Orthorhombic Nd6Ni2Sn from first principles

The starting structure is Materials Project mp-1209994.

VASP relaxed the atoms and the lattice in PBE, with PBE PAW potentials (Ni_pv, Sn_d, Nd_3), a 520 eV cutoff, Gaussian smearing of 0.1 eV and 4×4×4 k-points along the computed cell's own vectors. The spins are collinear and spin–orbit coupling is left out, so no moment has an orbital part. An atom's moment is the part within a sphere round it, so the atoms' moments needn't add up to the cell's.

Computing times, on virtual CPUs of a shared server
Method | k-points | Work | Runs | Total CPU time
PBE (VASP) | 4×4×4 | 1 cell of 18 atoms, relaxed | 6 | 7.7 h
A total includes any relaxation, mostly from another method's geometry, and further runs for band edges, spin states, other properties or references, whose cells and meshes can differ.

The 4f electrons of Nd are frozen in the core, as in Nd³⁺, so no computed moment includes theirs. By Hund's rules the free ion has 3.27 μB, from spin and orbit together, and a crystal's field can lower that. The PBE formation energy is against the pure elements, each relaxed by the same method, and has no fitted corrections. In a test on known compounds, such values lay typically 0.05 eV per atom from measured enthalpies, and over 0.18 in one case of ten. It doesn't show whether the crystal is stable against other compounds.

The crystal is orthorhombic (Immm). Its 18-atom cell in extended XYZ format, in Å:
18
Lattice="-4.7216 5.1065 5.252 4.7216 -5.1065 5.252 4.7216 5.1065 -5.252" pbc="T T T"
Ni 0 3.709 0
Ni 0 6.504 0
Ni 4.722 0 1.24
Ni 0 5.106 4.012
Sn 0 0 5.252
Sn 0 0 0
Nd 0 2.075 2.403
Nd 4.722 3.032 2.849
Nd 4.722 3.032 -2.849
Nd 0 2.075 8.101
Nd 2.762 1.876 0
Nd 1.959 3.23 5.252
Nd 6.681 1.876 0
Nd -1.959 3.23 5.252
Nd 2.911 0 3.393
Nd 1.81 5.106 1.859
Nd 1.81 5.106 -1.859
Nd 2.911 0 7.112

Spin moments in μB, without the 4f electrons of Nd, in the same order of atoms:
PBE: 0.00 0.00 0.00 0.00 0.00 0.00 0.00 0.00 0.00 0.00 0.00 0.00 0.00 0.00 0.00 0.00 0.00 0.00

Net spin moment of the 18-atom cell, without the 4f electrons of Nd: PBE gives 0.00 μB
Formation energy: PBE gives −0.321 eV/atom
Volume: PBE gives 28.14 Å³ per atom

In PBE the state given has no atom with a moment of 0.1 μB or more, and no gap or one of under 0.1 eV. Its spins started with sizes of 1.5 μB on Ni. The crystal was first relaxed from a start with parallel spins, and two other patterns of signs were then tried at that geometry. Both ended with much the same moments as the first. An order that wasn't tried may lie lower. The relaxation kept the symmetry of the atoms and their starting spins. Any distortions of under 0.02 Å were then averaged out.